Ru4Co4Si3Ge (Pm)

Ru4Co4Si3Ge was modelled from Pt4Co4Si3Ge (Pm; itself made from Co2Si by substitution) by replacing Pt by Ru.

We optimised the atoms and lattice with plane-wave r2SCAN in our DFT code, keeping the symmetry. We then ran the hybrid HSE06 (our DFT code) on the result. For comparison we relaxed it with PBEsol (our DFT code).

Computing times, on virtual CPUs of a shared AMD EPYC server
Method | k-points | One run
r2SCAN (our DFT code) | 6×8×4 | 2.6 min on 2 CPUs
r2SCAN (VASP) | 6×8×4 | not given
PBEsol (our DFT code) | 6×8×4 | 2.5 min on 2 CPUs
HSE06 (our DFT code) | 6×8×4 | 4 min on 12 CPUs
One run is the wall time to compute the 12-atom cell from scratch, at fixed geometry with those k-points, plus any analysis of its bands, orbitals and charges, which differs between methods.

r2SCAN tends to overstate a metal's moments. HSE06 tends to make a metal's bands too wide and its moments too large, so a GGA is often nearer to measurement. The density of states is a broadened average over interpolated bands, and can be 20% or more from the value at the Fermi level itself. The spins were started parallel, and another order may lie lower.

The crystal is monoclinic, Pm (No. 6), with a = 5.050 Å, b = 4.001 Å, c = 7.213 Å, β = 94.4°. Its sites are Si 1a (0.187, 0, 0.917), 1b (0.848, 1/2, 0.078), 1b (0.267, 1/2, 0.407); Co 1a (0.184, 0, 0.569), 1a (0.506, 0, 0.291), 1b (0.473, 1/2, 0.712), 1a (0.029, 0, 0.227); Ge 1a (0.707, 0, 0.604); Ru 1b (0.786, 1/2, 0.404), 1b (0.356, 1/2, 0.086), 1a (0.666, 0, 0.937), 1b (0.991, 1/2, 0.768).

Method | Formation energy (eV/atom) | Spin moment per atom (μB) | Volume per atom (Å³) | Density of states within 0.4 eV of E_F (states/eV per atom)
r2SCAN | −0.271 | 0.43 | 12.11 | 0.71
HSE06 | n/a | 0.56 | n/a | 0.30
PBEsol | −0.361 | 0.03 | 11.83 | 0.98

It has no band gap in r2SCAN, and the states at the Fermi level are mainly Co d and Ru d. It has none in HSE06 either.

At 0 K, the machine-learned potential PET-OMat-S finds no imaginary vibration in a supercell of 48 atoms.